Relaxed structures: Ir2P

In Ir2P, every Ir atom was replaced by Fe, Ni or Rh. Each began in the structure of Ir2P, and the atoms and the lattice relaxed within its symmetry.

Ir2P (Fm-3m), relaxed in LDA (SIESTA):
{"group": "Fm-3m", "cell": {"a": 5.514}, "sites": [["Ir", "8c", 0.25, 0.25, 0.25], ["P", "4a", 0, 0, 0]]}

Fe2P (Fm-3m), spin-polarized, unstable to distortion according to a learned potential, relaxed in PBEsol (VASP):
{"group": "Fm-3m", "cell": {"a": 5.155}, "sites": [["Fe", "8c", 0.25, 0.25, 0.25], ["P", "4a", 0, 0, 0]]}

Fe2P (Fm-3m), spin-polarized, unstable to distortion according to a learned potential, relaxed in PBE (GPAW):
{"group": "Fm-3m", "cell": {"a": 5.238}, "sites": [["Fe", "8c", 0.25, 0.25, 0.25], ["P", "4a", 0, 0, 0]]}

Fe2P (Fm-3m), spin-polarized, unstable to distortion according to a learned potential, relaxed in r2SCAN (VASP) (doubtful):
{"group": "Fm-3m", "cell": {"a": 5.194}, "sites": [["Fe", "8c", 0.25, 0.25, 0.25], ["P", "4a", 0, 0, 0]]}

Ni2P (Fm-3m), relaxed in PBEsol (VASP):
{"group": "Fm-3m", "cell": {"a": 5.187}, "sites": [["Ni", "8c", 0.25, 0.25, 0.25], ["P", "4a", 0, 0, 0]]}

Ni2P (Fm-3m), relaxed in PBE (GPAW):
{"group": "Fm-3m", "cell": {"a": 5.259}, "sites": [["Ni", "8c", 0.25, 0.25, 0.25], ["P", "4a", 0, 0, 0]]}

Rh2P (Fm-3m), relaxed in PBEsol (VASP):
{"group": "Fm-3m", "cell": {"a": 5.483}, "sites": [["P", "4a", 0, 0, 0], ["Rh", "8c", 0.25, 0.25, 0.25]]}

Rh2P (Fm-3m), relaxed in PBE (GPAW):
{"group": "Fm-3m", "cell": {"a": 5.567}, "sites": [["P", "4a", 0, 0, 0], ["Rh", "8c", 0.25, 0.25, 0.25]]}

Rh2P (Fm-3m), relaxed in LDA (SIESTA):
{"group": "Fm-3m", "cell": {"a": 5.471}, "sites": [["P", "4a", 0, 0, 0], ["Rh", "8c", 0.25, 0.25, 0.25]]}

Fe2P (Fm-3m), held on the lattice of Ir2P, spin-polarized, relaxed in PBEsol (VASP):
{"group": "Fm-3m", "cell": {"a": 5.54}, "sites": [["Fe", "8c", 0.25, 0.25, 0.25], ["P", "4a", 0, 0, 0]]}

Fe2P (Fm-3m), held on the lattice of Ir2P, spin-polarized, relaxed in PBE (GPAW):
{"group": "Fm-3m", "cell": {"a": 5.589}, "sites": [["Fe", "8c", 0.25, 0.25, 0.25], ["P", "4a", 0, 0, 0]]}

Fe2P (Fm-3m), held on the lattice of Ir2P, spin-polarized, relaxed in r2SCAN (VASP) (doubtful):
{"group": "Fm-3m", "cell": {"a": 5.557}, "sites": [["Fe", "8c", 0.25, 0.25, 0.25], ["P", "4a", 0, 0, 0]]}
